Relaxed structures: FeGa3

In FeGa3, one Fe atom in 8 was replaced by Mn, Co or Ru. All runs used one cell of 32 atoms, in which the atoms and the lattice relaxed.

Mn substituting for Fe in FeGa3 (P42/mnm), 1 in 8, spin-polarized, relaxed in PBEsol (our DFT code):
{"group": "Imm2", "cell": {"a": 8.75, "b": 12.993, "c": 8.706}, "sites": [["Fe", "2a", 0, 0, 0.8496], ["Fe", "2b", 0, 0.5, 0.1572], ["Fe", "2b", 0, 0.5, 0.8442], ["Fe", "8e", 0.1548, 0.2484, 0.5002], ["Ga", "4c", 0.248, 0.5, 0.7471], ["Ga", "4c", 0.2499, 0.5, 0.2513], ["Ga", "4d", 0, 0.1301, 0.3423], ["Ga", "4d", 0, 0.1306, 0.6573], ["Ga", "4d", 0, 0.3673, 0.657], ["Ga", "4d", 0, 0.3673, 0.344], ["Ga", "8e", 0.1566, 0.3824, 0.9998], ["Ga", "8e", 0.1571, 0.1227, 0.0008], ["Ga", "8e", 0.2498, 0.2505, 0.2503], ["Mn", "2a", 0, 0, 0.1465]]}

Co substituting for Fe in FeGa3 (P42/mnm), 1 in 8, spin-polarized, relaxed in PBEsol (our DFT code):
{"group": "Imm2", "cell": {"a": 8.711, "b": 12.909, "c": 8.748}, "sites": [["Co", "2a", 0, 0, 0.8433], ["Fe", "2a", 0, 0, 0.1522], ["Fe", "2b", 0, 0.5, 0.1556], ["Fe", "2b", 0, 0.5, 0.8445], ["Fe", "8e", 0.1559, 0.2505, 0.4998], ["Ga", "4c", 0.2496, 0.5, 0.2495], ["Ga", "4c", 0.2498, 0, 0.2501], ["Ga", "4d", 0, 0.1299, 0.3451], ["Ga", "4d", 0, 0.1311, 0.6542], ["Ga", "4d", 0, 0.3683, 0.3435], ["Ga", "4d", 0, 0.369, 0.6558], ["Ga", "8e", 0.156, 0.119, 0.0021], ["Ga", "8e", 0.1561, 0.3814, 0.9995], ["Ga", "8e", 0.249, 0.2496, 0.7506]]}

Ru substituting for Fe in FeGa3 (P42/mnm), 1 in 8, relaxed in PBEsol (our DFT code):
{"group": "Imm2", "cell": {"a": 8.794, "b": 12.981, "c": 8.773}, "sites": [["Fe", "2a", 0, 0, 0.84], ["Fe", "2b", 0, 0.5, 0.1566], ["Fe", "2b", 0, 0.5, 0.8471], ["Fe", "8e", 0.1557, 0.2504, 0.5011], ["Ga", "4c", 0.2425, 0.5, 0.7497], ["Ga", "4c", 0.2495, 0, 0.7473], ["Ga", "4d", 0, 0.1326, 0.657], ["Ga", "4d", 0, 0.1343, 0.3498], ["Ga", "4d", 0, 0.3674, 0.6581], ["Ga", "4d", 0, 0.3693, 0.3458], ["Ga", "8e", 0.156, 0.3811, 0.0015], ["Ga", "8e", 0.1582, 0.1202, 0.9938], ["Ga", "8e", 0.2484, 0.2487, 0.25], ["Ru", "2a", 0, 0, 0.1554]]}

Ru substituting for Fe in FeGa3 (P42/mnm), 1 in 8, relaxed in r2SCAN (GPAW):
{"group": "Imm2", "cell": {"a": 8.815, "b": 13.058, "c": 8.799}, "sites": [["Fe", "2a", 0, 0, 0.8384], ["Fe", "2b", 0, 0.5, 0.158], ["Fe", "2b", 0, 0.5, 0.8453], ["Fe", "8e", 0.1573, 0.2504, 0.501], ["Ga", "4c", 0.2429, 0.5, 0.7497], ["Ga", "4c", 0.2496, 0, 0.7476], ["Ga", "4d", 0, 0.1328, 0.6563], ["Ga", "4d", 0, 0.1346, 0.3498], ["Ga", "4d", 0, 0.3671, 0.6573], ["Ga", "4d", 0, 0.3689, 0.3462], ["Ga", "8e", 0.1554, 0.3813, 0.0014], ["Ga", "8e", 0.1574, 0.1198, 0.9942], ["Ga", "8e", 0.2488, 0.249, 0.2502], ["Ru", "2a", 0, 0, 0.1571]]}
